Relaxed structures: Sn4S5Se2Te

In Sn4S5Se2Te, one Se atom in 4 was replaced by P, As or I. All runs used one cell of 24 atoms, in which the atoms and the lattice relaxed.

Sn4S5Se2Te (Cm), relaxed in PBE:
{"group": "Cm", "cell": {"a": 13.096, "b": 7.689, "c": 7.64, "beta": 123.73}, "sites": [["S", "2a", 0.3692, 0.5, 0.5991], ["S", "2a", 0.3727, 0.5, 0.1317], ["S", "2a", 0.3879, 0, 0.1507], ["S", "4b", 0.1206, 0.2654, 0.6152], ["Se", "4b", 0.1277, 0.2464, 0.1229], ["Sn", "2a", 0.1269, 0.5, 0.3746], ["Sn", "2a", 0.1293, 0.5, 0.8749], ["Sn", "4b", 0.3775, 0.2519, 0.3744], ["Te", "2a", 0.3623, 0, 0.6441]]}

P substituting for Se in Sn4S5Se2Te (Cm), 1 in 4, relaxed in PBE:
24
Lattice="-0.0249 -7.6488 -0.0971 2.2021 3.9121 6.285 -13.1467 -0.0438 0.0026" pbc="T T T"
Se -12.058 -5.818 0.689
Se -5.458 -5.636 0.662
Se -12.03 -1.927 0.687
S -8.824 -3.839 0.775
P -5.433 -1.877 0.758
S -2.178 -3.797 0.867
S -8.765 -0.003 0.903
S -2.165 0.091 0.857
Sn -9.829 -5.739 2.257
Sn -3.274 -5.715 2.288
Sn -0.004 -3.821 2.27
Sn -9.84 -1.934 2.316
Sn -3.263 -1.825 2.279
Sn -6.521 -0.044 2.284
S -10.923 -3.859 3.702
S -1.132 -1.999 3.804
S -4.312 0.038 3.8
S -7.651 1.777 3.829
S -7.711 -1.813 3.857
S -1.096 2.065 3.907
Te -4.701 -3.807 3.998
Te -11.247 -0.023 4.01
Sn -8.682 0.024 5.449
Sn -2.089 -3.753 5.472

As substituting for Se in Sn4S5Se2Te (Cm), 1 in 4, spin-polarized, relaxed in PBE:
24
Lattice="-0.009 -7.6139 -0.0923 2.203 3.8856 6.3322 -13.2008 -0.0165 0.0029" pbc="T T T"
Se -12.082 -5.769 0.712
Se -5.452 -5.614 0.673
As -5.517 -1.969 0.736
Se -12.07 -1.878 0.708
S -8.871 -3.789 0.796
S -2.18 0.103 0.85
S -2.154 -3.775 0.88
S -8.803 0.025 0.93
Sn -9.871 -5.693 2.284
Sn -3.272 -5.672 2.303
Sn 0.025 -3.805 2.283
Sn -9.886 -1.898 2.341
Sn -3.241 -1.808 2.293
Sn -6.583 -0.032 2.353
S -10.963 -3.814 3.733
S -1.117 -1.97 3.819
S -4.316 0.041 3.808
S -7.76 -1.796 3.913
S -7.692 1.791 3.864
S -1.1 2.058 3.92
Te -4.695 -3.784 4.023
Te -11.279 0.002 4.05
Sn -2.067 -3.721 5.478
Sn -8.744 0.041 5.502

I substituting for Se in Sn4S5Se2Te (Cm), 1 in 4, relaxed in PBE:
24
Lattice="0.0372 -7.7217 0.0253 2.2092 3.8291 6.4151 -13.1861 0.0637 -0.0653" pbc="T T T"
I -5.607 -2.215 0.62
Se -12.029 -5.783 0.749
Se -5.428 -5.823 0.79
Se -12.037 -1.83 0.767
S -2.274 -0.026 0.828
S -8.858 -3.809 0.861
S -2.097 -3.869 0.962
S -8.731 0.066 0.967
Sn -3.202 -5.803 2.388
Sn -9.842 -5.715 2.391
Sn 0.094 -3.885 2.389
Sn -9.838 -1.89 2.383
Sn -3.118 -1.925 2.439
Sn -6.643 0.145 2.492
S -10.916 -3.803 3.812
S -4.352 -0.012 3.769
S -0.998 -2.01 3.947
S -7.67 -1.749 3.923
S -1.079 2.041 3.897
S -7.712 1.922 3.959
Te -4.577 -3.853 4.078
Te -11.212 0.056 4.068
Sn -2.024 -3.811 5.518
Sn -8.732 0.039 5.607
